Relaxed structures: VSnS2Se2

A uniaxial stress strained a sheet of VSnS2Se2 in its plane, at right angles to a shortest lattice vector. Positive strain is tensile. The atoms and the rest of the lattice relaxed, so that the only stress is the imposed one.

A sheet of VSnS2Se2, -1.5% uniaxial strain in its plane, at right angles to a shortest lattice vector, spin-polarized, relaxed in PBE (VASP):
6
Lattice="6.4143 0 0 0 3.4868 0 0 0 16.1715" pbc="T T F"
Se 1.915 0 6.448
S 5.435 1.743 6.742
V 0 0 8.086
Sn 3.207 1.743 8.086
S 0.98 1.743 9.429
Se 4.499 0 9.723

A sheet of VSnS2Se2, -0.75% uniaxial strain in its plane, at right angles to a shortest lattice vector, spin-polarized, relaxed in PBE (VASP):
6
Lattice="6.4631 0 0 0 3.4788 0 0 0 16.1715" pbc="T T F"
Se 1.922 0 6.453
S 5.473 1.739 6.746
V 0 0 8.086
Sn 3.232 1.739 8.086
S 0.99 1.739 9.425
Se 4.541 0 9.719

A sheet of VSnS2Se2, +0.75% uniaxial strain in its plane, at right angles to a shortest lattice vector, spin-polarized, relaxed in PBE (VASP):
6
Lattice="6.5608 0 0 0 3.4657 0 0 0 16.1715" pbc="T T F"
Se 1.939 0 6.462
S 5.551 1.733 6.755
V 0 0 8.086
Sn 3.28 1.733 8.086
S 1.01 1.733 9.416
Se 4.621 0 9.71

A sheet of VSnS2Se2, +1.5% uniaxial strain in its plane, at right angles to a shortest lattice vector, spin-polarized, relaxed in PBE (VASP):
6
Lattice="6.6096 0 0 0 3.4604 0 0 0 16.1715" pbc="T T F"
Se 1.949 0 6.467
S 5.591 1.73 6.76
V 0 0 8.086
Sn 3.305 1.73 8.086
S 1.018 1.73 9.412
Se 4.661 0 9.704

A sheet of VSnS2Se2, +1.5% uniaxial strain in its plane, at right angles to a shortest lattice vector, other dimensions held, spin-polarized, relaxed in PBE (VASP):
6
Lattice="6.6096 0 0 0 3.4718 0 0 0 16.1715" pbc="T T F"
Se 1.951 0 6.47
S 5.593 1.736 6.762
V 0 0 8.086
Sn 3.305 1.736 8.086
S 1.017 1.736 9.41
Se 4.659 0 9.702
